Relaxed structures from a DFT study of W on Cd's site in CdS (F-43m)

They can include metastable forms and reference structures, such as a clean host or a free molecule. Learned potentials proposed many of the starting structures, and made any amorphous part.

A periodic cell (Cd26S27W, charge +4), relaxed in r2SCAN:
54
Lattice="-8.8163 0 8.8163 0 8.8163 8.8163 -8.8163 8.8163 0" pbc="T T T"
Cd -3.091 3.092 0.146
Cd -5.786 5.788 0.119
Cd -5.877 2.934 2.942
Cd -2.941 5.876 2.942
Cd -3.039 0.127 3.041
Cd -8.693 5.772 3.045
Cd -0.14 3.079 3.077
Cd -5.756 8.691 3.06
S -4.405 4.393 4.41
S -7.361 7.361 4.424
S -10.257 10.257 4.425
Cd -8.679 3.072 5.745
Cd -3.079 8.685 5.738
Cd -5.765 0.126 5.768
Cd -0.12 5.783 5.781
Cd -11.733 5.915 5.899
Cd -5.873 5.873 5.876
Cd -8.81 8.816 5.936
Cd -5.91 11.743 5.904
Cd -11.754 11.752 5.88
S -10.285 7.342 7.348
S -7.344 10.284 7.347
S -7.369 4.414 7.372
S -4.42 7.362 7.365
S -13.208 10.254 7.375
S -10.263 13.201 7.367
Cd -5.738 3.077 8.678
Cd -3.032 5.784 8.697
Cd -8.815 5.941 8.815
Cd -11.697 8.815 8.822
Cd -5.935 8.817 8.81
Cd -8.815 11.702 8.818
W -8.812 17.613 8.82
S -16.365 10.073 10.076
S -10.101 16.343 10.101
S -10.261 4.416 10.262
S -7.345 7.343 10.286
S -13.209 7.361 10.27
S -10.285 10.282 10.288
S -4.421 10.256 10.26
S -13.214 13.233 10.317
S -7.363 13.2 10.269
Cd -5.899 5.914 11.732
Cd -8.82 8.817 11.697
Cd -11.726 11.741 11.724
S -10.268 7.363 13.211
S -13.229 10.332 13.22
S -7.371 10.254 13.213
S -16.133 13.234 13.231
S -10.319 13.226 13.222
S -13.218 16.141 13.221
S -13.237 13.236 16.13
S -16.344 16.344 16.348
S -10.071 10.066 16.376

A periodic cell (Cd26S27W, charge +2, atomic moments summing to 1.6 μB), relaxed in r2SCAN:
54
Lattice="-8.8163 0 8.8163 0 8.8163 8.8163 -8.8163 8.8163 0" pbc="T T T"
Cd -2.98 2.985 0.069
Cd -5.843 5.851 0.06
Cd -5.875 2.942 2.943
Cd -2.942 5.878 2.945
Cd -2.968 0.062 2.971
Cd -0.066 2.984 2.978
Cd -8.753 5.841 2.979
Cd -5.841 8.759 2.978
S -4.407 4.402 4.41
S -7.354 7.354 4.423
S -10.272 10.273 4.42
Cd -5.842 0.06 5.842
Cd -8.754 2.978 5.842
Cd -0.059 5.849 5.842
Cd -2.981 8.757 5.837
Cd -2.94 2.943 5.876
Cd -11.744 5.898 5.888
Cd -5.872 5.876 5.874
Cd -8.815 8.822 5.91
Cd -5.894 11.752 5.892
S -10.286 7.347 7.346
S -7.346 10.286 7.347
S -7.358 4.419 7.357
S -4.42 7.356 7.356
S -13.212 10.271 7.358
S -10.274 13.212 7.356
Cd -5.842 2.978 8.749
Cd -8.816 5.919 8.815
Cd -2.97 5.85 8.757
Cd -11.722 8.822 8.817
Cd -5.91 8.823 8.815
Cd -8.815 11.733 8.816
W -8.812 17.605 8.82
S -16.309 10.142 10.137
S -10.154 16.289 10.157
S -10.274 4.421 10.276
S -7.347 7.347 10.286
S -13.21 7.357 10.28
S -10.284 10.286 10.285
S -4.418 10.272 10.277
S -13.225 13.223 10.286
S -7.353 13.21 10.278
Cd -5.889 5.898 11.74
Cd -8.817 8.824 11.721
Cd -11.743 11.75 11.736
S -10.276 7.358 13.213
S -13.225 10.301 13.225
S -7.358 10.272 13.216
S -16.158 13.225 13.224
S -10.292 13.22 13.226
S -13.223 16.164 13.223
S -13.224 13.225 16.16
S -10.135 10.137 16.318
S -16.291 16.29 16.294

A periodic cell (Cd26S27W), relaxed in r2SCAN:
54
Lattice="-8.8163 0 8.8163 0 8.8163 8.8163 -8.8163 8.8163 0" pbc="T T T"
Cd -5.876 2.936 2.941
S -4.406 4.404 4.408
S -7.345 7.349 4.407
S -10.284 10.278 4.404
Cd -8.824 2.928 5.896
Cd -2.94 2.94 5.877
Cd -11.753 5.885 5.88
Cd -5.875 5.884 5.878
Cd -8.818 8.823 5.879
Cd -2.939 8.818 5.88
Cd -5.89 11.769 5.886
S -7.344 4.404 7.346
S -10.284 7.342 7.348
S -4.403 7.347 7.35
S -13.229 10.278 7.349
S -7.348 10.283 7.349
S -10.288 13.223 7.345
Cd -11.737 2.928 8.809
Cd -8.817 5.878 8.816
Cd -11.754 8.823 8.814
Cd -5.88 8.822 8.816
Cd -14.714 11.741 8.828
Cd -8.818 11.768 8.814
Cd -11.73 14.72 8.833
W -8.817 17.625 8.819
S -16.278 10.16 10.171
S -10.155 16.274 10.173
S -10.287 4.405 10.289
S -13.226 7.349 10.285
S -7.347 7.343 10.286
S -10.283 10.283 10.284
S -4.402 10.277 10.285
S -13.225 13.225 10.275
S -7.341 13.218 10.287
Cd -17.623 11.742 11.735
Cd -11.748 11.769 11.741
Cd -8.819 14.707 11.741
Cd -11.737 17.627 11.738
Cd -11.756 5.886 11.756
Cd -5.881 5.883 11.75
Cd -14.695 8.819 11.752
Cd -8.817 8.823 11.753
S -10.284 7.348 13.23
S -13.224 10.306 13.225
S -7.348 10.276 13.231
S -16.171 13.224 13.223
S -10.282 13.221 13.226
S -13.222 16.174 13.223
Cd -17.621 14.716 14.715
Cd -14.707 17.628 14.708
S -13.222 13.222 16.17
S -10.17 10.165 16.278
S -16.283 16.279 16.285
Cd -14.713 14.716 17.62

A periodic cell (Cd26S27W, atomic moments summing to 1.6 μB), relaxed in r2SCAN:
54
Lattice="-8.8163 0 8.8163 0 8.8163 8.8163 -8.8163 8.8163 0" pbc="T T T"
Cd -5.879 5.879 0.012
Cd -2.941 0.026 2.94
Cd -5.872 2.938 2.94
Cd -8.798 5.87 2.949
Cd -0.012 2.953 2.959
Cd -5.829 8.799 2.989
S -4.407 4.404 4.409
S -7.347 7.344 4.411
S -10.274 10.27 4.412
Cd -2.987 8.804 5.827
Cd -5.875 0.025 5.877
Cd -2.944 2.941 5.878
Cd -8.806 2.958 5.851
Cd -11.749 5.884 5.888
Cd -5.879 5.877 5.886
Cd -0.016 5.876 5.873
Cd -8.806 8.816 5.895
Cd -5.883 11.758 5.889
S -10.284 7.343 7.349
S -7.355 4.386 7.357
S -4.401 7.348 7.351
S -13.224 10.27 7.36
S -7.345 10.284 7.351
S -10.279 13.218 7.351
W -8.82 0.075 8.814
Cd -8.817 5.889 8.815
Cd -2.931 5.885 8.807
Cd -11.743 8.814 8.824
Cd -5.889 8.816 8.808
Cd -8.815 11.748 8.817
Cd -14.684 11.758 8.816
Cd -2.954 11.763 8.816
S -16.239 10.128 10.218
S -10.135 16.303 10.156
S -10.276 4.388 10.276
S -13.227 7.347 10.284
S -7.347 7.343 10.285
S -10.285 10.284 10.283
S -4.405 10.27 10.274
S -13.222 13.227 10.283
S -7.349 13.216 10.285
Cd -11.753 5.878 11.747
Cd -5.883 5.884 11.744
Cd -8.827 8.817 11.737
Cd -11.75 11.758 11.742
S -10.282 7.346 13.225
S -13.224 10.328 13.224
S -7.357 10.269 13.224
S -16.156 13.226 13.226
S -10.297 13.226 13.223
S -13.223 16.17 13.225
S -10.21 10.143 16.229
S -13.226 13.227 16.161
S -16.302 16.305 16.305

A periodic cell (Cd26S27W, atomic moments summing to 3 μB), relaxed in r2SCAN:
54
Lattice="-8.8163 0 8.8163 0 8.8163 8.8163 -8.8163 8.8163 0" pbc="T T T"
W -8.811 8.815 0.003
Cd -8.787 5.846 2.942
Cd -5.857 2.906 2.954
S -4.407 4.401 4.41
S -7.346 7.349 4.393
S -10.272 10.273 4.39
Cd -2.957 2.909 5.865
Cd -8.816 2.981 5.871
Cd -0.029 5.848 5.874
Cd -11.762 5.906 5.871
Cd -5.864 5.903 5.871
Cd -8.812 8.818 5.875
Cd -5.877 11.752 5.875
S -7.342 4.427 7.344
S -10.289 7.352 7.346
S -7.34 10.274 7.344
S -10.294 13.179 7.34
S -4.383 7.353 7.35
S -13.251 10.271 7.362
Cd -11.756 2.978 8.814
Cd -5.876 2.977 8.816
Cd -8.816 5.899 8.816
Cd -11.761 8.818 8.82
Cd -5.872 8.819 8.811
Cd -8.817 11.736 8.816
Cd -11.751 14.67 8.794
Cd -5.879 14.666 8.84
S -16.269 10.252 10.188
S -10.144 16.179 10.158
S -10.29 4.428 10.29
S -13.246 7.351 10.284
S -7.343 7.353 10.287
S -10.291 10.274 10.29
S -4.378 10.271 10.271
S -13.222 13.234 10.299
S -7.335 13.176 10.296
Cd -14.713 8.844 11.739
Cd -11.709 17.621 11.714
Cd -8.821 2.98 11.762
Cd -11.768 5.903 11.763
Cd -5.871 5.905 11.76
Cd -8.821 8.819 11.757
Cd -11.758 11.752 11.755
S -10.284 7.351 13.243
S -13.224 10.287 13.224
S -7.359 10.273 13.247
S -16.146 13.234 13.226
S -10.304 13.233 13.222
S -13.224 16.207 13.224
Cd -11.735 8.849 14.709
Cd -14.74 17.62 14.735
S -13.226 13.233 16.148
S -10.174 10.249 16.268
S -16.3 16.176 16.294

A periodic cell (Cd26S27W, charge -2), relaxed in r2SCAN:
54
Lattice="-8.8163 0 8.8163 0 8.8163 8.8163 -8.8163 8.8163 0" pbc="T T T"
Cd -5.856 2.953 2.919
Cd -8.824 5.921 2.907
S -4.393 4.424 4.392
S -7.339 7.35 4.408
S -10.283 10.275 4.398
Cd -2.924 2.958 5.855
Cd -11.763 5.897 5.868
Cd -5.876 5.878 5.878
Cd -8.818 8.822 5.873
Cd -5.895 11.773 5.892
S -7.335 4.377 7.339
S -4.404 7.351 7.342
S -13.21 10.293 7.324
S -10.28 13.24 7.335
S -10.275 7.335 7.352
S -7.355 10.285 7.356
W -8.8 0.067 8.803
Cd -14.714 5.929 8.796
Cd -8.808 5.851 8.805
Cd -2.904 5.923 8.827
Cd -11.751 8.834 8.8
Cd -5.873 8.822 8.817
Cd -14.672 11.741 8.831
Cd -8.817 11.788 8.813
S -10.106 16.305 10.106
S -16.249 10.184 10.176
S -10.273 4.373 10.277
S -7.351 7.335 10.274
S -13.214 7.359 10.279
S -10.276 10.293 10.277
S -4.39 10.271 10.284
S -13.21 13.245 10.273
S -7.336 13.239 10.28
Cd -11.728 5.889 11.728
Cd -11.748 11.77 11.743
Cd -11.693 17.573 11.7
Cd -5.869 5.896 11.758
Cd -14.686 8.837 11.757
Cd -8.802 8.833 11.75
Cd -17.6 11.733 11.756
S -10.278 7.359 13.217
S -13.23 10.335 13.224
S -7.324 10.291 13.213
S -16.167 13.241 13.227
S -10.283 13.246 13.209
S -13.217 16.192 13.216
Cd -8.794 5.929 14.713
Cd -11.764 8.839 14.678
Cd -8.828 11.749 14.668
Cd -14.723 17.599 14.723
S -10.178 10.182 16.242
S -13.228 13.24 16.168
S -16.311 16.313 16.309
Cd -11.754 11.736 17.601

A periodic cell (Cd26S27W, charge -1, atomic moments summing to 0.8 μB), relaxed in r2SCAN:
54
Lattice="-8.8163 0 8.8163 0 8.8163 8.8163 -8.8163 8.8163 0" pbc="T T T"
Cd -2.928 0.008 2.935
Cd -5.88 2.945 2.937
Cd -8.818 5.908 2.932
Cd -8.809 11.749 2.948
S -4.408 4.406 4.408
S -7.343 7.358 4.407
S -10.282 10.271 4.413
Cd -2.94 2.946 5.877
Cd -11.754 5.883 5.881
Cd -5.881 5.883 5.88
Cd -8.813 8.817 5.889
Cd -5.893 11.771 5.885
S -7.353 4.388 7.34
S -4.404 7.358 7.342
S -13.226 10.267 7.343
S -10.283 13.231 7.342
S -10.283 7.338 7.352
S -7.352 10.288 7.353
W -8.825 0.042 8.807
Cd -14.706 5.904 8.818
Cd -8.818 5.867 8.814
Cd -2.927 5.905 8.814
Cd -11.749 8.819 8.818
Cd -5.887 8.819 8.81
Cd -14.698 11.743 8.815
Cd -8.818 11.77 8.815
Cd -2.951 11.756 8.81
S -10.15 16.303 10.142
S -16.282 10.168 10.169
S -10.285 4.39 10.289
S -7.352 7.338 10.278
S -13.23 7.36 10.29
S -10.284 10.288 10.277
S -4.408 10.269 10.286
S -13.227 13.23 10.265
S -7.35 13.23 10.288
Cd -11.756 5.885 11.75
Cd -5.884 5.878 11.744
Cd -8.824 8.818 11.74
Cd -11.753 11.769 11.735
Cd -14.683 8.834 11.771
S -10.292 7.359 13.224
S -13.229 10.332 13.22
S -7.354 10.272 13.219
S -16.172 13.237 13.229
S -10.293 13.235 13.211
S -13.227 16.166 13.219
Cd -8.817 5.914 14.702
Cd -11.78 8.834 14.667
Cd -5.889 8.823 14.689
Cd -8.835 11.755 14.675
S -13.233 13.234 16.167
S -10.185 10.178 16.269
S -16.296 16.305 16.308

A periodic cell (Cd26S27W, charge +1, atomic moments summing to 0.8 μB), relaxed in r2SCAN:
54
Lattice="-8.8163 0 8.8163 0 8.8163 8.8163 -8.8163 8.8163 0" pbc="T T T"
Cd -2.935 2.949 0.017
Cd -5.876 5.871 0.02
Cd -2.934 0.018 2.939
Cd -5.876 2.941 2.941
Cd -0.024 2.958 2.945
Cd -8.797 5.868 2.947
Cd -5.863 8.792 2.956
S -4.406 4.405 4.409
S -7.355 7.345 4.411
S -10.274 10.283 4.407
Cd -5.881 0.016 5.877
Cd -2.939 2.943 5.877
Cd -8.792 2.957 5.87
Cd -11.755 5.898 5.881
Cd -5.876 5.88 5.879
Cd -0.018 5.871 5.87
Cd -8.817 8.825 5.891
Cd -2.952 8.793 5.863
Cd -5.885 11.761 5.89
S -10.288 7.348 7.345
S -7.344 10.283 7.348
S -10.275 13.219 7.349
S -7.355 4.408 7.355
S -4.407 7.346 7.355
S -13.229 10.282 7.352
Cd -5.884 2.946 8.803
Cd -8.816 5.905 8.815
Cd -2.938 5.871 8.799
Cd -11.747 8.826 8.812
Cd -5.886 8.826 8.818
Cd -8.816 11.748 8.816
W -8.813 17.621 8.819
S -16.275 10.147 10.179
S -10.174 16.275 10.165
S -10.275 4.41 10.279
S -13.222 7.347 10.281
S -7.344 7.349 10.287
S -10.287 10.283 10.285
S -4.402 10.281 10.282
S -13.229 13.223 10.282
S -7.354 13.217 10.285
Cd -5.879 5.898 11.748
Cd -8.817 8.826 11.74
Cd -11.75 11.76 11.74
Cd -11.754 5.881 11.755
S -10.275 7.347 13.224
S -13.223 10.302 13.226
S -7.357 10.281 13.228
S -16.157 13.224 13.222
S -10.293 13.221 13.228
S -13.223 16.176 13.224
S -13.218 13.224 16.165
S -10.171 10.149 16.278
S -16.273 16.273 16.287

A periodic cell (Cd26S27W, charge +1, atomic moments summing to 2.3 μB), relaxed in r2SCAN:
54
Lattice="-8.8163 0 8.8163 0 8.8163 8.8163 -8.8163 8.8163 0" pbc="T T T"
Cd -2.963 2.954 0.015
Cd -5.865 5.881 0.031
Cd -2.941 0.028 2.947
Cd -5.877 2.942 2.936
Cd -0.016 2.952 2.965
Cd -8.786 5.878 2.958
Cd -5.83 8.785 2.99
S -4.406 4.399 4.41
S -7.345 7.344 4.422
S -10.274 10.272 4.414
Cd -8.801 2.955 5.846
Cd -2.986 8.789 5.825
Cd -5.874 0.028 5.87
Cd -2.938 2.944 5.881
Cd -11.751 5.892 5.883
Cd -5.88 5.867 5.886
Cd -0.028 5.885 5.865
Cd -8.81 8.818 5.897
Cd -5.886 11.758 5.888
S -10.286 7.342 7.348
S -4.411 7.347 7.349
S -7.36 4.382 7.36
S -13.224 10.271 7.357
S -7.346 10.287 7.35
S -10.276 13.227 7.355
W -8.82 0.061 8.814
Cd -5.859 2.948 8.801
Cd -8.818 5.895 8.814
Cd -2.946 5.885 8.789
Cd -11.74 8.817 8.821
Cd -5.893 8.82 8.81
Cd -8.815 11.749 8.817
S -16.224 10.128 10.23
S -10.144 16.288 10.162
S -10.27 4.383 10.274
S -13.215 7.345 10.288
S -7.347 7.343 10.283
S -10.286 10.287 10.282
S -4.405 10.271 10.278
S -13.222 13.23 10.283
S -7.351 13.225 10.282
Cd -11.749 5.867 11.749
Cd -5.884 5.895 11.746
Cd -8.823 8.821 11.733
Cd -11.748 11.758 11.743
S -10.283 7.347 13.215
S -13.224 10.319 13.225
S -7.356 10.271 13.221
S -16.16 13.23 13.229
S -10.293 13.228 13.221
S -13.224 16.17 13.224
S -10.226 10.144 16.217
S -13.227 13.229 16.162
S -16.292 16.289 16.301

A periodic cell (Cd26S27W, charge +3, atomic moments summing to 0.8 μB), relaxed in r2SCAN:
54
Lattice="-8.8163 0 8.8163 0 8.8163 8.8163 -8.8163 8.8163 0" pbc="T T T"
Cd -3.018 3.021 0.107
Cd -5.823 5.818 0.092
Cd -5.877 2.943 2.946
Cd -2.945 5.875 2.946
Cd -2.997 0.097 3.004
Cd -8.718 5.804 3.015
Cd -5.804 8.717 3.015
Cd -0.122 3.056 3.052
S -4.406 4.397 4.41
S -7.36 7.355 4.428
S -10.26 10.268 4.43
Cd -5.812 0.094 5.809
Cd -8.694 3.054 5.764
Cd -0.098 5.806 5.803
Cd -3.023 8.713 5.793
Cd -2.937 2.945 5.874
Cd -11.746 5.911 5.899
Cd -5.871 5.872 5.872
Cd -8.81 8.817 5.928
Cd -5.893 11.744 5.906
S -10.285 7.347 7.348
S -7.343 10.283 7.349
S -7.365 4.425 7.362
S -4.426 7.355 7.359
S -13.204 10.267 7.359
S -10.262 13.2 7.36
Cd -5.804 3.014 8.713
Cd -2.992 5.818 8.724
Cd -8.816 5.935 8.815
Cd -11.71 8.818 8.819
Cd -5.921 8.82 8.815
Cd -8.814 11.709 8.817
W -8.812 17.602 8.82
S -16.314 10.101 10.094
S -10.168 16.32 10.113
S -10.267 4.428 10.272
S -7.345 7.347 10.285
S -13.205 7.355 10.276
S -10.287 10.283 10.285
S -4.426 10.268 10.276
S -13.224 13.226 10.289
S -7.365 13.2 10.277
Cd -5.885 5.911 11.731
Cd -8.821 8.818 11.703
Cd -11.743 11.742 11.723
S -10.269 7.358 13.207
S -13.227 10.309 13.223
S -7.368 10.266 13.206
S -16.132 13.234 13.233
S -10.317 13.23 13.217
S -13.221 16.162 13.223
S -13.225 13.228 16.157
S -16.281 16.319 16.337
S -10.128 10.095 16.363

A periodic cell (Cd63S64W, charge +4), relaxed in r2SCAN:
128
Lattice="-11.755 0 11.755 0 11.755 11.755 -11.755 11.755 0" pbc="T T T"
Cd -8.684 8.687 0.147
Cd -3.113 3.115 0.167
Cd -5.915 2.963 2.962
Cd -8.794 5.845 2.962
Cd -2.965 5.919 2.963
Cd -5.844 8.795 2.963
Cd -3.08 0.157 3.08
Cd -0.165 3.107 3.101
Cd -11.606 8.679 3.08
Cd -8.666 11.605 3.091
S -4.403 4.402 4.404
S -7.35 7.348 4.407
S -10.3 10.302 4.443
S -13.204 13.208 4.442
Cd -8.794 2.963 5.842
Cd -2.965 8.795 5.841
Cd -5.876 -0.001 5.876
Cd -2.962 2.963 5.913
Cd -5.878 5.876 5.878
Cd -14.693 8.827 5.909
Cd -8.792 8.794 5.913
Cd -8.822 14.701 5.913
Cd -11.751 11.758 5.968
S -10.3 7.344 7.345
S -7.343 10.301 7.343
S -16.166 13.212 7.345
S -13.211 16.168 7.343
S -7.352 4.402 7.352
S -4.405 7.349 7.35
S -13.231 10.281 7.362
S -10.277 13.236 7.363
Cd -8.671 0.157 8.67
Cd -11.594 3.103 8.655
Cd -0.15 8.685 8.679
Cd -3.104 11.6 8.653
Cd -5.842 2.963 8.794
Cd -2.962 5.846 8.794
Cd -14.694 5.922 8.816
Cd -8.792 5.917 8.792
Cd -17.602 8.826 8.819
Cd -11.745 8.83 8.825
Cd -5.914 8.794 8.792
Cd -8.826 11.748 8.824
Cd -14.684 11.768 8.827
Cd -11.766 14.689 8.827
Cd -5.919 14.701 8.818
Cd -8.823 17.609 8.819
S -10.304 4.444 10.303
S -7.344 7.344 10.3
S -13.233 7.366 10.278
S -16.15 10.281 10.279
S -10.287 10.289 10.287
S -4.443 10.304 10.3
S -19.068 13.207 10.306
S -13.223 13.225 10.288
S -7.365 13.236 10.276
S -16.167 16.167 10.3
S -10.279 16.152 10.278
S -13.207 19.07 10.302
Cd -8.652 3.106 11.591
Cd -3.076 8.683 11.605
Cd -8.825 8.831 11.745
Cd -5.969 11.76 11.749
Cd -14.684 14.689 11.745
Cd -5.871 5.888 11.76
Cd -11.756 5.974 11.754
Cd -14.687 8.831 11.765
Cd -17.543 11.757 11.761
Cd -11.756 11.759 11.755
Cd -8.828 14.69 11.765
Cd -11.755 17.548 11.756
W -11.753 23.49 11.761
S -22.234 13.028 13.025
S -13.05 22.218 13.044
S -13.209 4.446 13.207
S -16.168 7.345 13.211
S -10.279 7.366 13.232
S -19.069 10.303 13.212
S -13.225 10.289 13.223
S -7.361 10.281 13.23
S -16.148 13.235 13.233
S -10.288 13.225 13.223
S -4.443 13.208 13.204
S -13.233 16.151 13.232
S -7.344 16.167 13.211
S -16.154 19.116 13.248
S -10.301 19.069 13.21
S -19.103 16.167 13.252
Cd -8.818 5.922 14.691
Cd -11.766 8.831 14.685
Cd -5.909 8.827 14.691
Cd -14.687 11.748 14.685
Cd -8.827 11.768 14.683
Cd -17.597 14.699 14.69
Cd -11.746 14.689 14.683
Cd -14.691 17.607 14.689
S -10.28 10.282 16.149
S -13.235 13.236 16.147
S -13.212 7.345 16.166
S -16.169 10.302 16.168
S -7.345 13.211 16.166
S -19.11 13.259 16.158
S -22.014 16.168 16.161
S -16.169 16.175 16.166
S -10.3 16.166 16.168
S -19.096 19.105 16.168
S -13.25 19.113 16.156
S -16.155 22.022 16.155
Cd -11.761 11.759 17.541
Cd -11.751 5.888 17.638
Cd -8.819 8.827 17.599
Cd -17.637 11.767 17.63
Cd -14.692 14.7 17.594
Cd -17.634 17.641 17.631
Cd -11.762 17.64 17.629
S -13.213 10.304 19.067
S -10.306 13.207 19.068
S -16.164 13.261 19.103
S -19.101 16.177 19.097
S -13.254 16.165 19.105
S -22.018 19.117 19.11
S -16.17 19.104 19.096
S -19.107 22.021 19.106
S -16.167 16.17 22.011
S -19.115 19.118 22.017
S -13.021 13.02 22.244
S -22.219 22.221 22.22
Cd -17.644 17.646 23.504

A periodic cell (Cd63S64W, charge +2, atomic moments summing to 1.7 μB), relaxed in r2SCAN:
128
Lattice="-11.755 0 11.755 0 11.755 11.755 -11.755 11.755 0" pbc="T T T"
Cd -5.878 5.879 -0.001
Cd -2.976 2.975 0.062
Cd -8.782 8.782 0.058
Cd -2.973 0.055 2.975
Cd -5.89 2.948 2.95
Cd -0.059 2.976 2.977
Cd -8.805 5.864 2.95
Cd -2.949 5.891 2.95
Cd -11.697 8.778 2.977
Cd -5.865 8.806 2.95
Cd -8.782 11.697 2.975
S -4.405 4.403 4.407
S -7.348 7.346 4.408
S -10.295 10.293 4.419
S -13.212 13.21 4.418
Cd -8.806 2.947 5.866
Cd -2.948 2.948 5.891
Cd -11.757 5.876 5.88
Cd -5.877 5.877 5.879
Cd -14.691 8.819 5.893
Cd -8.806 8.806 5.892
Cd -2.948 8.807 5.866
Cd -17.631 11.751 5.878
Cd -11.754 11.755 5.924
Cd -5.878 11.758 5.878
Cd -8.819 14.693 5.892
S -10.291 7.342 7.347
S -7.345 10.289 7.347
S -16.164 13.215 7.346
S -13.218 16.162 7.346
S -7.348 4.402 7.351
S -4.405 7.346 7.35
S -13.227 10.28 7.355
S -10.281 13.227 7.355
Cd -8.779 0.055 8.78
Cd -5.864 2.947 8.807
Cd -11.697 2.972 8.783
Cd -14.691 5.89 8.82
Cd -8.806 5.889 8.807
Cd -2.948 5.865 8.807
Cd -17.618 8.819 8.82
Cd -11.749 8.821 8.821
Cd -5.89 8.806 8.808
Cd -0.056 8.781 8.782
Cd -2.976 11.695 8.781
Cd -14.689 11.761 8.822
Cd -8.821 11.75 8.822
Cd -11.76 14.69 8.822
Cd -5.891 14.693 8.82
Cd -8.819 17.62 8.82
S -10.297 4.414 10.298
S -7.345 7.342 10.293
S -13.229 7.352 10.282
S -16.156 10.279 10.283
S -10.285 10.283 10.287
S -4.417 10.293 10.298
S -19.092 13.209 10.298
S -13.223 13.222 10.287
S -7.354 13.227 10.283
S -16.164 16.162 10.292
S -10.281 16.155 10.283
S -13.213 19.09 10.297
Cd -8.781 2.973 11.696
Cd -2.972 8.781 11.7
Cd -11.755 5.925 11.755
Cd -14.69 8.822 11.761
Cd -8.82 8.822 11.75
Cd -17.587 11.755 11.757
Cd -11.755 11.755 11.756
Cd -5.922 11.756 11.755
Cd -14.688 14.69 11.75
Cd -8.821 14.69 11.762
Cd -17.632 17.633 11.758
Cd -11.754 17.59 11.756
W -11.753 23.495 11.758
S -22.182 13.083 13.084
S -13.091 22.171 13.094
S -13.213 4.416 13.214
S -16.165 7.343 13.22
S -10.281 7.352 13.23
S -19.092 10.294 13.216
S -13.224 10.284 13.225
S -7.353 10.28 13.229
S -16.156 13.226 13.229
S -10.285 13.222 13.225
S -4.416 13.209 13.215
S -19.12 16.142 13.228
S -13.227 16.155 13.229
S -7.344 16.162 13.22
S -16.144 19.117 13.229
S -10.294 19.089 13.216
Cd -8.819 5.891 14.691
Cd -11.76 8.822 14.69
Cd -5.89 8.82 14.691
Cd -14.689 11.75 14.69
Cd -8.82 11.761 14.69
Cd -17.62 14.692 14.691
Cd -11.749 14.69 14.69
Cd -14.691 17.619 14.691
S -19.121 13.227 16.145
S -22.036 16.143 16.146
S -13.228 19.116 16.147
S -16.144 22.034 16.147
S -13.218 7.343 16.166
S -16.164 10.29 16.166
S -10.281 10.28 16.157
S -13.228 13.227 16.157
S -7.344 13.215 16.167
S -16.164 16.162 16.165
S -10.291 16.162 16.167
S -19.1 19.099 16.164
Cd -8.819 8.819 17.619
Cd -11.756 11.756 17.588
Cd -14.691 14.692 17.619
Cd -23.507 17.633 17.634
Cd -17.633 17.634 17.633
S -13.213 10.294 19.094
S -16.145 13.227 19.122
S -10.296 13.21 19.095
S -13.228 16.14 19.123
S -19.101 16.163 19.102
S -22.036 19.118 19.121
S -16.163 19.098 19.102
S -19.118 22.033 19.12
S -16.145 16.142 22.039
S -19.12 19.118 22.039
S -13.082 13.079 22.187
S -22.172 22.172 22.174
